Relaxed structures: In8Sn

Films of In8Sn with (001) faces were cut to different thicknesses. Each has the bulk's composition, and bare surfaces. The in-plane lattice was held at the bulk's, and all atoms relaxed.

The (001) surface of In8Sn (I4/mmm), 5.0 Å film, relaxed in r2SCAN (VASP):
18
Lattice="9.6929 0 0 0 9.6929 0 0 0 15.493" pbc="T T F"
In 1.581 1.581 6.504
In 4.846 1.644 6.495
In 8.112 1.581 6.504
In 1.644 4.846 6.495
Sn 4.846 4.846 6.485
In 8.049 4.846 6.495
In 4.846 8.049 6.495
In 1.581 8.112 6.504
In 8.112 8.112 6.504
Sn 0 0 9.008
In 3.203 0 8.998
In 6.49 0 8.998
In 0 3.203 8.998
In 3.265 3.265 8.989
In 6.428 3.265 8.989
In 3.265 6.428 8.989
In 6.428 6.428 8.989
In 0 6.49 8.998

The (001) surface of In8Sn (I4/mmm), 5.0 Å film, relaxed in PBEsol (GPAW):
18
Lattice="9.5758 0 0 0 9.5758 0 0 0 15.493" pbc="T T F"
In 1.567 1.567 6.525
In 4.788 1.609 6.502
In 8.009 1.567 6.525
In 1.609 4.788 6.502
Sn 4.788 4.788 6.482
In 7.967 4.788 6.502
In 1.567 8.009 6.525
In 4.788 7.967 6.502
In 8.009 8.009 6.525
Sn 0 0 9.011
In 3.179 0 8.991
In 6.397 0 8.991
In 0 3.179 8.991
In 3.221 3.221 8.968
In 6.355 3.221 8.968
In 0 6.397 8.991
In 3.221 6.355 8.968
In 6.355 6.355 8.968

The (001) surface of In8Sn (I4/mmm), 7.5 Å film, relaxed in r2SCAN (VASP):
27
Lattice="9.6929 0 0 0 9.6929 0 0 0 17.986" pbc="T T F"
In 1.609 1.609 6.53
In 4.846 1.639 6.46
In 8.084 1.609 6.53
In 1.639 4.846 6.46
In 8.054 4.846 6.46
In 1.609 8.084 6.53
In 4.846 8.054 6.46
In 8.084 8.084 6.53
Sn 4.846 4.846 6.699
Sn 0 0 8.993
In 3.276 0 8.993
In 6.417 0 8.993
In 3.207 3.207 8.993
In 6.486 3.207 8.993
In 0 3.276 8.993
In 0 6.417 8.993
In 3.207 6.486 8.993
In 6.486 6.486 8.993
Sn 4.846 4.846 11.287
In 1.609 1.609 11.456
In 4.846 1.639 11.526
In 8.084 1.609 11.456
In 1.639 4.846 11.526
In 8.054 4.846 11.526
In 1.609 8.084 11.456
In 4.846 8.054 11.526
In 8.084 8.084 11.456

The (001) surface of In8Sn (I4/mmm), 7.5 Å film, relaxed in PBEsol (GPAW):
27
Lattice="9.5758 0 0 0 9.5758 0 0 0 17.986" pbc="T T F"
In 4.788 1.607 6.506
In 1.607 4.788 6.506
In 7.969 4.788 6.506
In 4.788 7.969 6.506
In 1.592 1.592 6.556
In 7.984 1.592 6.556
In 1.592 7.984 6.556
In 7.984 7.984 6.556
Sn 4.788 4.788 6.706
Sn 0 0 8.993
In 3.228 0 8.993
In 6.348 0 8.993
In 0 3.228 8.993
In 3.169 3.169 8.993
In 6.407 3.169 8.993
In 0 6.348 8.993
In 3.169 6.407 8.993
In 6.407 6.407 8.993
Sn 4.788 4.788 11.28
In 1.592 1.592 11.429
In 7.984 1.592 11.429
In 1.592 7.984 11.429
In 7.984 7.984 11.429
In 4.788 1.607 11.48
In 1.607 4.788 11.48
In 7.969 4.788 11.48
In 4.788 7.969 11.48

The (001) surface of In8Sn (I4/mmm), 10.0 Å film, relaxed in r2SCAN (VASP):
36
Lattice="9.6929 0 0 0 9.6929 0 0 0 20.479" pbc="T T F"
In 4.846 1.618 6.496
In 1.618 4.846 6.496
In 8.075 4.846 6.496
In 4.846 8.075 6.496
In 1.6 1.6 6.553
In 8.093 1.6 6.553
In 1.6 8.093 6.553
In 8.093 8.093 6.553
Sn 4.846 4.846 6.693
In 3.25 0 9.011
In 6.443 0 9.011
In 3.223 3.223 8.994
In 6.469 3.223 8.994
In 0 3.25 9.011
In 0 6.443 9.011
In 3.223 6.469 8.994
In 6.469 6.469 8.994
Sn 0 0 9.073
Sn 4.846 4.846 11.406
In 1.623 1.623 11.484
In 4.846 1.596 11.468
In 8.07 1.623 11.484
In 1.596 4.846 11.468
In 8.097 4.846 11.468
In 1.623 8.07 11.484
In 4.846 8.097 11.468
In 8.07 8.07 11.484
Sn 0 0 13.786
In 3.246 3.246 13.926
In 6.447 3.246 13.926
In 3.246 6.447 13.926
In 6.447 6.447 13.926
In 3.228 0 13.983
In 6.465 0 13.983
In 0 3.228 13.983
In 0 6.465 13.983

The (001) surface of In8Sn (I4/mmm), 10.0 Å film, relaxed in PBEsol (GPAW):
36
Lattice="9.5758 0 0 0 9.5758 0 0 0 20.479" pbc="T T F"
In 4.788 1.594 6.546
In 1.594 4.788 6.546
In 7.982 4.788 6.546
In 4.788 7.982 6.546
In 1.587 1.587 6.588
In 7.989 1.587 6.588
In 1.587 7.989 6.588
In 7.989 7.989 6.588
Sn 4.788 4.788 6.718
In 3.21 0 9.022
In 6.365 0 9.022
In 0 3.21 9.022
In 3.183 3.183 9.012
In 6.393 3.183 9.012
In 0 6.365 9.022
In 3.183 6.393 9.012
In 6.393 6.393 9.012
Sn 0 0 9.069
Sn 4.788 4.788 11.41
In 1.605 1.605 11.467
In 4.788 1.578 11.457
In 7.971 1.605 11.467
In 1.578 4.788 11.457
In 7.998 4.788 11.457
In 1.605 7.971 11.467
In 4.788 7.998 11.457
In 7.971 7.971 11.467
Sn 0 0 13.761
In 3.194 0 13.933
In 6.382 0 13.933
In 0 3.194 13.933
In 3.201 3.201 13.891
In 6.375 3.201 13.891
In 0 6.382 13.933
In 3.201 6.375 13.891
In 6.375 6.375 13.891
